Computed properties of VCd2Ge (P4/mmm)

VCd2Ge was modelled from HfZn2Ga (P4/mmm) by replacing Ga by Ge, then replacing Hf by V, then replacing Zn by Cd.

How was it computed?
PBEsol: plane-wave DFT (GPAW), gave the structure
SevenNet-l3i5: machine-learned potential, relaxed for itself
r2SCAN: meta-GGA DFT (our DFT code), relaxed for itself

Computing times, on virtual CPUs of a shared Intel Xeon (Granite Rapids) server
Method | k-points | One run
PBEsol (GPAW) | 10×10×10 | 2 min on 6 CPUs
r2SCAN (our DFT code) | 10×10×10 | not given
SevenNet-l3i5 | n/a | under 1 s on 1 CPU
One run is the wall time to compute the 4-atom cell from scratch, at fixed geometry with those k-points, plus any analysis of its bands, orbitals and charges, which differs between methods.

A machine-learned potential finds that this structure, once disturbed, distorts and gains at least 68 meV per atom. The density of states is a broadened average over interpolated bands, and can be 20% or more from the value at the Fermi level itself. The Fermi velocity is from interpolated bands, which at times puts it 10 to 20% too low. Bulk VCd2Ge was computed with parallel spins. At its relaxed geometry under PBEsol, the lower of two antiparallel starts ends within 15 meV per magnetic atom, so the true order is left open.

What does the calculation predict?
Property | PBEsol | SevenNet-l3i5 | r2SCAN
Formation energy (eV/atom) | 0.204 | 0.226 | n/a
Spin moment per atom (μB) | 0.48 | n/a | 0.65
Volume per atom (Å³) | 17.49 | 18.47 | n/a
Bulk modulus (GPa) | n/a | 67 | n/a
Density of states at E_F (states/eV per atom) | 0.95 | n/a | 0.56
Mean Fermi velocity (10⁵ m/s) | 3.2 | n/a | 4.9

It has no band gap in PBEsol, and the states at the Fermi level are mainly V d.

What is known of its stability?
At 0 K, SevenNet-l3i5 finds it unstable, with imaginary vibration in a supercell of 32 atoms (down to 124i cm⁻¹). In PBEsol it is unstable against its elements.

Where are the atoms?
The crystal is tetragonal (P4/mmm). Its primitive cell in fractional coordinates:
a, b, c = 3.937, 3.937, 4.513 Å; α, β, γ = 90°, 90°, 90°
Cd 0.5 0 0.5
Cd 0 0.5 0.5
Ge 0 0 0
V 0.5 0.5 0